Triclinic Ag2Sn3GeAs6 from first principles

Ag2Sn3GeAs6 was derived from AgSn2As3 (Cc) by replacing 25% of the Sn by Si in an ordered pattern, then replacing Si by Ge.

Method
The geometry is from r2SCAN (500 eV cutoff). Values from PBEsol and the machine-learned potential MACE-MPA-0 follow a separate relaxation.

Computing times, on virtual CPUs of a shared Intel Xeon server
Method | k-points | One run
r2SCAN | 5×5×4 | 3.6 min on 4 CPUs
PBEsol | 5×5×4 | 3.7 min on 2 CPUs
r2SCAN+rVV10 | 5×5×4 | 3.6 min on 2 CPUs
HSE06 | 2×2×2 | 3.5 min on 1 CPU
HISS | 2×2×2 | 3.5 min on 1 CPU
MACE-MPA-0 | n/a | under 1 s on 1 CPU
One run is the wall time to compute the 12-atom cell from scratch, at fixed geometry with those k-points, plus any analysis of its bands, orbitals and charges, which differs between methods. Semilocal runs correct the energies, forces and stresses of HSE06 and HISS for a coarse k-mesh, and a single run's time leaves them out.

Structure
data_Ag2Sn3GeAs6
_symmetry_space_group_name_H-M 'P1'
_symmetry_Int_Tables_number 1
_cell_length_a 7.304
_cell_length_b 7.328
_cell_length_c 7.328
_cell_angle_alpha 80.45
_cell_angle_beta 60.16
_cell_angle_gamma 70.74
loop_
_atom_site_label
_atom_site_fract_x
_atom_site_fract_y
_atom_site_fract_z
As1 0.2936 0.8729 0.1563
As2 0.4703 0.3715 0.822
As3 0.1185 0.3774 0.5029
As4 0.6481 0.8514 0.4939
As5 0.9828 0.8581 0.8399
As6 0.8092 0.3687 0.1846
Ag1 0.9115 0.0044 0.1703
Ag2 0.0859 0.4894 0.8367
Ge1 0.7535 0.4882 0.5031
Sn1 0.2565 0.988 0.4982
Sn2 0.6169 0.9852 0.8272
Sn3 0.442 0.4902 0.1648

Ag has 4 As at 2.53 to 2.60 Å; Sn has 4 As at 2.57 to 2.69 Å; Ge has 4 As at 2.42 to 2.52 Å.

Stability
At 0 K, MACE-MPA-0 finds no imaginary vibration at the zone centre.

Properties
Property | r2SCAN | PBEsol | MACE-MPA-0
Formation energy (eV/atom) | −0.027 | 0.030 | −0.010
Volume per atom (Å³) | 26.76 | 26.36 | 27.51
Bulk modulus (GPa) | n/a | n/a | 45

It has no band gap in r2SCAN.